Relaxed structures: NiAl2O4

In NiAl2O4, one Al atom in 8 was replaced by V, Mo or Ru. All runs used one cell of 28 atoms, in which the atoms and the lattice relaxed.

V substituting for Al in NiAl2O4 (I41/amd), 1 in 8, spin-polarized, relaxed in PBEsol (doubtful):
{"group": "P2/m", "cell": {"a": 5.723, "b": 5.715, "c": 8.106, "beta": 90.12}, "sites": [["Al", "1b", 0, 0.5, 0], ["Al", "1e", 0.5, 0.5, 0], ["Al", "1g", 0.5, 0, 0.5], ["Al", "4o", 0.252, 0.2515, 0.2475], ["Ni", "2m", 0.2512, 0, 0.8756], ["Ni", "2n", 0.2498, 0.5, 0.6271], ["O", "2m", 0.0281, 0, 0.2601], ["O", "2m", 0.4703, 0, 0.2664], ["O", "2n", 0.0291, 0.5, 0.236], ["O", "2n", 0.4729, 0.5, 0.235], ["O", "4o", 0.2503, 0.2778, 0.0138], ["O", "4o", 0.2528, 0.2262, 0.4857], ["V", "1c", 0, 0, 0.5]]}

Mo substituting for Al in NiAl2O4 (I41/amd), 1 in 8, spin-polarized, relaxed in PBEsol (doubtful):
{"group": "P2/m", "cell": {"a": 5.86, "b": 5.646, "c": 8.111, "beta": 92.74}, "sites": [["Al", "1b", 0, 0.5, 0], ["Al", "1e", 0.5, 0.5, 0], ["Al", "1g", 0.5, 0, 0.5], ["Al", "4o", 0.2647, 0.253, 0.2427], ["Mo", "1c", 0, 0, 0.5], ["Ni", "2m", 0.2519, 0, 0.863], ["Ni", "2n", 0.2193, 0.5, 0.6312], ["O", "2m", 0.0449, 0, 0.2505], ["O", "2m", 0.473, 0, 0.2663], ["O", "2n", 0.0435, 0.5, 0.2317], ["O", "2n", 0.4836, 0.5, 0.2349], ["O", "4o", 0.251, 0.2759, 0.0095], ["O", "4o", 0.2649, 0.232, 0.481]]}

Mo substituting for Al in NiAl2O4 (I41/amd), 1 in 8, spin-polarized, relaxed in r2SCAN (doubtful):
{"group": "P2/m", "cell": {"a": 5.897, "b": 5.667, "c": 8.104, "beta": 92.72}, "sites": [["Al", "1b", 0, 0.5, 0], ["Al", "1e", 0.5, 0.5, 0], ["Al", "1g", 0.5, 0, 0.5], ["Al", "4o", 0.2631, 0.2518, 0.2427], ["Mo", "1c", 0, 0, 0.5], ["Ni", "2m", 0.251, 0, 0.8653], ["Ni", "2n", 0.232, 0.5, 0.6303], ["O", "2m", 0.0489, 0, 0.2451], ["O", "2m", 0.4732, 0, 0.2647], ["O", "2n", 0.0427, 0.5, 0.2319], ["O", "2n", 0.4809, 0.5, 0.2336], ["O", "4o", 0.2514, 0.2779, 0.0094], ["O", "4o", 0.27, 0.2336, 0.4797]]}

Ru substituting for Al in NiAl2O4 (I41/amd), 1 in 8, spin-polarized, relaxed in PBEsol:
{"group": "P2/m", "cell": {"a": 5.797, "b": 5.674, "c": 8.118, "beta": 91.72}, "sites": [["Al", "1b", 0, 0.5, 0], ["Al", "1e", 0.5, 0.5, 0], ["Al", "1g", 0.5, 0, 0.5], ["Al", "4o", 0.2589, 0.2517, 0.2456], ["Ni", "2m", 0.251, 0, 0.8698], ["Ni", "2n", 0.2345, 0.5, 0.6296], ["O", "2m", 0.0403, 0, 0.251], ["O", "2m", 0.4748, 0, 0.2647], ["O", "2n", 0.0364, 0.5, 0.2329], ["O", "2n", 0.4798, 0.5, 0.2344], ["O", "4o", 0.2508, 0.2767, 0.0112], ["O", "4o", 0.2642, 0.2326, 0.4813], ["Ru", "1c", 0, 0, 0.5]]}

Ru substituting for Al in NiAl2O4 (I41/amd), 1 in 8, spin-polarized, relaxed in r2SCAN:
{"group": "P2/m", "cell": {"a": 5.817, "b": 5.657, "c": 8.173, "beta": 92.56}, "sites": [["Al", "1b", 0, 0.5, 0], ["Al", "1e", 0.5, 0.5, 0], ["Al", "1g", 0.5, 0, 0.5], ["Al", "4o", 0.2587, 0.2509, 0.2444], ["Ni", "2m", 0.2544, 0, 0.8689], ["Ni", "2n", 0.2326, 0.5, 0.6304], ["O", "2m", 0.0439, 0, 0.2469], ["O", "2m", 0.4742, 0, 0.2682], ["O", "2n", 0.0384, 0.5, 0.2303], ["O", "2n", 0.4802, 0.5, 0.2339], ["O", "4o", 0.251, 0.2768, 0.0119], ["O", "4o", 0.2643, 0.2343, 0.4795], ["Ru", "1c", 0, 0, 0.5]]}
